Crystal record: NaInCl4 (R-3m)

This crystal was derived from NaScF4 (R-3m; itself made from CaF2 by substitution) by replacing Sc by In, then replacing F by Cl.

We optimised the atoms and lattice with plane-wave PBEsol in VASP, keeping the symmetry. We then ran the hybrid HSE06@PBE (GPAW) and MS2 (GPAW) on the result. For comparison we relaxed it with the machine-learned potential PET-MAD-S 1.6.

Computing times, on virtual CPUs of a shared server
Method | k-points | One run
PBEsol (VASP) | 6×6×6 | not given
MS2 (GPAW) | 6×6×6 | 9.1 min on 2 CPUs
HSE06@PBE (GPAW) | 4×4×4 | 6.9 min on 2 CPUs
PET-MAD-S 1.6 | n/a | under 1 s on 1 CPU
One run is the wall time to compute the 6-atom cell from scratch, at fixed geometry with those k-points, plus any analysis of its bands, orbitals and charges, which differs between methods.

A machine-learned potential finds that this structure, once disturbed, distorts and gains at least 145 meV per atom.

{"space_group": "R-3m (No. 166, hexagonal axes)", "abc_angstrom": [4.89, 4.89, 20.578], "angles": [90, 90, 120], "sites": [["Cl", "6c", 0, 0, 0.1414], ["Cl", "6c", 0, 0, 0.3829], ["Na", "3a", 0, 0, 0], ["In", "3b", 0, 0, 0.5]]}

Na has 8 Cl at 2.91 to 3.00 Å; In has 8 Cl at 2.41 to 2.87 Å.

Property | Method and value
Band gap (eV) | PBEsol gives 1.74, HSE06@PBE gives 2.96, MS2 gives 2.28
Formation energy (eV/atom) | PBEsol gives −1.225, PET-MAD-S 1.6 gives −1.450
Volume per atom (Å³) | PBEsol gives 23.67, PET-MAD-S 1.6 gives 24.02
Harmonic-mean electron mass (m_e) | PBEsol gives 0.429
Highest TO phonon at Γ (cm⁻¹) | PBEsol gives 306, PET-MAD-S 1.6 gives 322

In PBEsol the gap is indirect; the valence edge is mainly Cl p; the conduction edge is mainly In s and Cl p. Local-orbital RPBE in the program GPAW disagrees on the harmonic-mean electron mass, giving 0.537 m_e.

At 0 K, PBEsol finds it unstable, with imaginary vibration at the zone centre (down to 75i cm⁻¹).